Orthorhombic CdHg5Zn2S4Se4 from first principles

CdHg5Zn2S4Se4 was modelled from Cd3ZnS2Se2 (Pmm2; itself made from CdSe by substitution) by replacing 83.3% of the Cd by Hg in an ordered pattern.

Method
VASP relaxed the cell in r2SCAN, with PBE PAW potentials (S, Zn, Se, Cd, Hg), a 450 eV cutoff, Gaussian smearing of 0.02 eV. That geometry also served for the hybrid PBE0 (VASP). A copy was also relaxed with PBEsol (VASP).

Computing times, on virtual CPUs of a shared Intel Xeon server
Method | k-points | One run
r2SCAN (VASP) | 4×4×3 | not given
r2SCAN (GPAW) | 4×4×3 | 8.4 min on 8 CPUs
PBEsol (VASP) | 4×4×3 | not given
PBE0 (VASP) | 2×2×2 | not given
One run is the wall time to compute the 16-atom cell from scratch, at fixed geometry with those k-points, plus any analysis of its bands, orbitals and charges, which differs between methods.

Spin-orbit coupling is left out of the properties listed below, though the crystal holds Hg. The formation energy's elemental references include the S8 molecule.

Structure
data_CdHg5Zn2S4Se4
_symmetry_space_group_name_H-M 'Amm2'
_symmetry_Int_Tables_number 38
_cell_length_a 8.409
_cell_length_b 8.292
_cell_length_c 11.885
_cell_angle_alpha 90
_cell_angle_beta 90
_cell_angle_gamma 90
loop_
_atom_site_label
_atom_site_fract_x
_atom_site_fract_y
_atom_site_fract_z
S1 0 0.2495 0.3694
S2 0.5 0.2503 0.3932
Zn1 0.5 0 0.9943
Zn2 0.5 0 0.4953
Se1 0.2634 0 0.6155
Se2 0.2662 0 0.1174
Hg1 0 0 0.9976
Cd1 0 0 0.4935
Hg2 0.2613 0.2513 0.2571

Properties
Property | Method and value
Band gap (eV) | r2SCAN gives 0.18, PBE0 gives 1.44, PBEsol gives 0.00
Formation energy (eV/atom) | r2SCAN gives −0.439, PBEsol gives −0.355
Volume per atom (Å³) | r2SCAN gives 25.90, PBEsol gives 25.35

The r2SCAN gap is so narrow that the bands may be crossed or inverted.

Stability
At 0 K, the machine-learned potential PET-OMAD-S finds no imaginary vibration at the zone centre.